Relaxed structures: TaWMoP3

In TaWMoP3, one Ta atom in 4 was replaced by Ti, V or Zr. All runs used one cell of 24 atoms, in which the atoms and the lattice relaxed.

TaWMoP3 (R3), relaxed in GAM (VASP):
{"group": "R3", "cell": {"a": 5.452, "c": 9.67}, "sites": [["Mo", "3a", 0, 0, 0.0008], ["P", "9b", 0.0012, 0.6711, 0.8334], ["Ta", "3a", 0, 0, 0.3338], ["W", "3a", 0, 0, 0.6654]]}

TaWMoP3 (R3), relaxed in r2SCAN+SOC (our DFT code):
{"group": "R3", "cell": {"a": 5.653, "c": 9.67}, "sites": [["Mo", "3a", 0, 0, 0.0004], ["P", "9b", 0, 0.6697, 0.8334], ["Ta", "3a", 0, 0, 0.3332], ["W", "3a", 0, 0, 0.6663]]}

Ti substituting for Ta in TaWMoP3 (R3), 1 in 4, relaxed in r2SCAN (our DFT code):
{"group": "R3", "cell": {"a": 11.294, "c": 9.654}, "sites": [["Mo", "3a", 0, 0, 0.0013], ["Mo", "9b", 0.1667, 0.334, 0.3337], ["P", "9b", 0, 0.6648, 0.8334], ["P", "9b", 0.001, 0.1664, 0.1681], ["P", "9b", 0.1652, 0.0001, 0.8333], ["P", "9b", 0.1666, 0.0014, 0.4986], ["Ta", "9b", 0.0001, 0.4996, 0.3332], ["Ti", "3a", 0, 0, 0.3332], ["W", "3a", 0, 0, 0.6653], ["W", "9b", 0.0009, 0.5001, 0.6664]]}

Ti substituting for Ta in TaWMoP3 (R3), 1 in 4, relaxed in PBEsol (our DFT code):
{"group": "R3", "cell": {"a": 11.188, "c": 9.649}, "sites": [["Mo", "3a", 0, 0, 0.0013], ["Mo", "9b", 0.1667, 0.3341, 0.3338], ["P", "9b", 0.0012, 0.1659, 0.1685], ["P", "9b", 0.0019, 0.6684, 0.1667], ["P", "9b", 0.1652, 0.0003, 0.8333], ["P", "9b", 0.1663, 0.0012, 0.4982], ["Ta", "9b", 0.0001, 0.4995, 0.3333], ["Ti", "3a", 0, 0, 0.3334], ["W", "3a", 0, 0, 0.6652], ["W", "9b", 0.0009, 0.5001, 0.6663]]}

Ti substituting for Ta in TaWMoP3 (R3), 1 in 4, relaxed in GAM (VASP):
{"group": "R3", "cell": {"a": 10.878, "c": 9.66}, "sites": [["Mo", "3a", 0, 0, 0.0006], ["Mo", "9b", 0.1669, 0.3345, 0.3337], ["P", "9b", 0.0015, 0.1653, 0.169], ["P", "9b", 0.002, 0.6681, 0.1667], ["P", "9b", 0.1653, 0.0007, 0.8333], ["P", "9b", 0.166, 0.001, 0.4976], ["Ta", "9b", 0.0001, 0.4994, 0.3338], ["Ti", "3a", 0, 0, 0.3338], ["W", "3a", 0, 0, 0.6654], ["W", "9b", 0.0012, 0.5003, 0.6659]]}

Ti substituting for Ta in TaWMoP3 (R3), 1 in 4, relaxed in r2SCAN+SOC (our DFT code):
{"group": "R3", "cell": {"a": 11.295, "c": 9.651}, "sites": [["Mo", "3a", 0, 0, 0.0012], ["Mo", "9b", 0.1666, 0.334, 0.3337], ["P", "9b", 0.001, 0.1663, 0.1681], ["P", "9b", 0.0018, 0.6684, 0.1667], ["P", "9b", 0.1653, 0.0001, 0.8333], ["P", "9b", 0.1666, 0.0013, 0.4986], ["Ta", "9b", 0.0001, 0.4996, 0.3332], ["Ti", "3a", 0, 0, 0.3333], ["W", "3a", 0, 0, 0.6654], ["W", "9b", 0.0009, 0.5001, 0.6664]]}

Ti substituting for Ta in TaWMoP3 (R3), 1 in 4, relaxed in HSE06 (our DFT code):
{"group": "R3", "cell": {"a": 11.207, "c": 9.64}, "sites": [["Mo", "3a", 0, 0, 0.0012], ["Mo", "9b", 0.1667, 0.334, 0.3337], ["P", "9b", 0.0014, 0.166, 0.1685], ["P", "9b", 0.0022, 0.6685, 0.1667], ["P", "9b", 0.1653, 0.0004, 0.8333], ["P", "9b", 0.1666, 0.0013, 0.4983], ["Ta", "9b", 0.0001, 0.4996, 0.3334], ["Ti", "3a", 0, 0, 0.3334], ["W", "3a", 0, 0, 0.6652], ["W", "9b", 0.0009, 0.5001, 0.6662]]}

V substituting for Ta in TaWMoP3 (R3), 1 in 4, relaxed in r2SCAN (our DFT code):
{"group": "R3", "cell": {"a": 11.258, "c": 9.626}, "sites": [["Mo", "3a", 0, 0, 0.002], ["Mo", "9b", 0.1664, 0.3347, 0.3329], ["P", "9b", 0, 0.6655, 0.8334], ["P", "9b", 0.0008, 0.1642, 0.1711], ["P", "9b", 0.1643, 0.0008, 0.4956], ["P", "9b", 0.1648, 0, 0.8333], ["Ta", "9b", 0.1655, 0.3334, 0.6666], ["V", "3a", 0, 0, 0.3332], ["W", "3a", 0, 0, 0.6647], ["W", "9b", 0.0015, 0.4999, 0.6672]]}

V substituting for Ta in TaWMoP3 (R3), 1 in 4, relaxed in PBEsol (our DFT code):
{"group": "R3", "cell": {"a": 11.159, "c": 9.617}, "sites": [["Mo", "3a", 0, 0, 0.002], ["Mo", "9b", 0.1667, 0.3348, 0.333], ["P", "9b", 0.0009, 0.1641, 0.1713], ["P", "9b", 0.0012, 0.6677, 0.1667], ["P", "9b", 0.1642, 0.0006, 0.4953], ["P", "9b", 0.1649, 0.0002, 0.8333], ["Ta", "9b", 0.1656, 0.3334, 0.6667], ["V", "3a", 0, 0, 0.3332], ["W", "3a", 0, 0, 0.6646], ["W", "9b", 0.0016, 0.5, 0.6671]]}

V substituting for Ta in TaWMoP3 (R3), 1 in 4, relaxed in GAM (VASP):
{"group": "R3", "cell": {"a": 10.854, "c": 9.618}, "sites": [["Mo", "3a", 0, 0, 0.0014], ["Mo", "9b", 0.1671, 0.3351, 0.3327], ["P", "9b", 0.0012, 0.6672, 0.1667], ["P", "9b", 0.0014, 0.1635, 0.1716], ["P", "9b", 0.1636, 0.0001, 0.4949], ["P", "9b", 0.165, 0.0006, 0.8334], ["Ta", "9b", 0.1655, 0.3334, 0.6672], ["V", "3a", 0, 0, 0.3336], ["W", "3a", 0, 0, 0.6648], ["W", "9b", 0.0015, 0.5003, 0.6668]]}

V substituting for Ta in TaWMoP3 (R3), 1 in 4, relaxed in r2SCAN+SOC (our DFT code):
{"group": "R3", "cell": {"a": 11.259, "c": 9.623}, "sites": [["Mo", "3a", 0, 0, 0.0019], ["Mo", "9b", 0.1664, 0.3346, 0.3329], ["P", "9b", 0.0008, 0.1642, 0.1711], ["P", "9b", 0.0012, 0.6678, 0.1667], ["P", "9b", 0.1643, 0.0008, 0.4956], ["P", "9b", 0.1649, 0.0001, 0.8333], ["Ta", "9b", 0.1655, 0.3334, 0.6666], ["V", "3a", 0, 0, 0.3331], ["W", "3a", 0, 0, 0.6648], ["W", "9b", 0.0016, 0.4999, 0.6672]]}

V substituting for Ta in TaWMoP3 (R3), 1 in 4, relaxed in HSE06 (our DFT code):
{"group": "R3", "cell": {"a": 11.168, "c": 9.613}, "sites": [["Mo", "3a", 0, 0, 0.0018], ["Mo", "9b", 0.1661, 0.3347, 0.3329], ["P", "9b", 0.0013, 0.1636, 0.1716], ["P", "9b", 0.0015, 0.6678, 0.1667], ["P", "9b", 0.164, 0.0008, 0.4952], ["P", "9b", 0.1647, 0.0004, 0.8333], ["Ta", "9b", 0.1652, 0.3335, 0.6667], ["V", "3a", 0, 0, 0.3332], ["W", "3a", 0, 0, 0.6647], ["W", "9b", 0.0016, 0.4995, 0.6671]]}

Zr substituting for Ta in TaWMoP3 (R3), 1 in 4, relaxed in r2SCAN (our DFT code):
{"group": "R3", "cell": {"a": 11.363, "c": 9.704}, "sites": [["Mo", "3a", 0, 0, 0.0002], ["Mo", "9b", 0, 0.5002, 0.0013], ["P", "9b", 0, 0.6644, 0.8333], ["P", "9b", 0.0015, 0.1707, 0.1634], ["P", "9b", 0.1646, 0.4957, 0.1701], ["P", "9b", 0.1653, 0.0001, 0.8333], ["Ta", "9b", 0.0002, 0.5006, 0.3332], ["W", "3a", 0, 0, 0.6665], ["W", "9b", 0.0001, 0.5002, 0.6654], ["Zr", "3a", 0, 0, 0.3333]]}

Zr substituting for Ta in TaWMoP3 (R3), 1 in 4, relaxed in PBEsol (our DFT code):
{"group": "R3", "cell": {"a": 11.254, "c": 9.697}, "sites": [["Mo", "3a", 0, 0, 0.0004], ["Mo", "9b", 0, 0.5001, 0.0015], ["P", "9b", 0.0017, 0.1703, 0.1639], ["P", "9b", 0.0024, 0.6689, 0.1667], ["P", "9b", 0.1647, 0.4958, 0.1696], ["P", "9b", 0.1652, 0.0003, 0.8333], ["Ta", "9b", 0.0002, 0.5006, 0.3333], ["W", "3a", 0, 0, 0.6661], ["W", "9b", 0.0002, 0.5002, 0.6652], ["Zr", "3a", 0, 0, 0.3334]]}

Zr substituting for Ta in TaWMoP3 (R3), 1 in 4, relaxed in GAM (VASP):
{"group": "R3", "cell": {"a": 10.949, "c": 9.712}, "sites": [["Mo", "3a", 0, 0, 0.0004], ["Mo", "9b", 0.1668, 0.3338, 0.3351], ["P", "9b", 0.002, 0.1702, 0.1645], ["P", "9b", 0.0029, 0.6691, 0.1667], ["P", "9b", 0.1644, 0.4954, 0.1691], ["P", "9b", 0.165, 0.0008, 0.8333], ["Ta", "9b", 0.0003, 0.5005, 0.3337], ["W", "3a", 0, 0, 0.6656], ["W", "9b", 0.0009, 0.5003, 0.6644], ["Zr", "3a", 0, 0, 0.334]]}

Zr substituting for Ta in TaWMoP3 (R3), 1 in 4, relaxed in r2SCAN+SOC (our DFT code):
{"group": "R3", "cell": {"a": 11.363, "c": 9.701}, "sites": [["Mo", "3a", 0, 0, 0], ["Mo", "9b", 0, 0.5001, 0.0013], ["P", "9b", 0.0015, 0.1706, 0.1633], ["P", "9b", 0.0022, 0.6688, 0.1667], ["P", "9b", 0.1646, 0.4958, 0.1701], ["P", "9b", 0.1653, 0.0001, 0.8333], ["Ta", "9b", 0.0002, 0.5006, 0.3332], ["W", "3a", 0, 0, 0.6666], ["W", "9b", 0.0001, 0.5002, 0.6654], ["Zr", "3a", 0, 0, 0.3333]]}

Zr substituting for Ta in TaWMoP3 (R3), 1 in 4, relaxed in HSE06 (our DFT code):
{"group": "R3", "cell": {"a": 11.278, "c": 9.686}, "sites": [["Mo", "3a", 0, 0, 0.0005], ["Mo", "9b", 0.0002, 0.5004, 0.0013], ["P", "9b", 0.0018, 0.1705, 0.1636], ["P", "9b", 0.0027, 0.669, 0.1667], ["P", "9b", 0.1644, 0.4953, 0.1699], ["P", "9b", 0.1653, 0.0004, 0.8333], ["Ta", "9b", 0.0003, 0.5007, 0.3333], ["W", "3a", 0, 0, 0.6661], ["W", "9b", 0.0001, 0.5003, 0.6652], ["Zr", "3a", 0, 0, 0.3335]]}
